Relaxed structures: SiGe

In SiGe, every Ge atom was replaced by C or Sn. Each began in the structure of SiGe, and the atoms and the lattice relaxed within its symmetry.

SiC (P3m1), relaxed in PBE (Quantum ESPRESSO):
{"group": "P3m1", "cell": {"a": 3.092, "c": 10.441}, "sites": [["C", "1a", 0, 0, 0.0858], ["C", "1b", "1/3", "2/3", 0.6843], ["C", "1b", "1/3", "2/3", 0.8411], ["C", "1c", "2/3", "1/3", 0.329], ["Si", "1a", 0, 0, 0.3903], ["Si", "1a", 0, 0, 0.619], ["Si", "1a", 0, 0, 0.9042], ["Si", "1c", "2/3", "1/3", 0.1464]]}

SiSn (P3m1), relaxed in PBE (Quantum ESPRESSO):
{"group": "P3m1", "cell": {"a": 4.287, "c": 14.025}, "sites": [["Si", "1a", 0, 0, 0.4118], ["Si", "1a", 0, 0, 0.5798], ["Si", "1a", 0, 0, 0.9106], ["Si", "1c", "2/3", "1/3", 0.1605], ["Sn", "1a", 0, 0, 0.0978], ["Sn", "1b", "1/3", "2/3", 0.6425], ["Sn", "1b", "1/3", "2/3", 0.848], ["Sn", "1c", "2/3", "1/3", 0.3489]]}
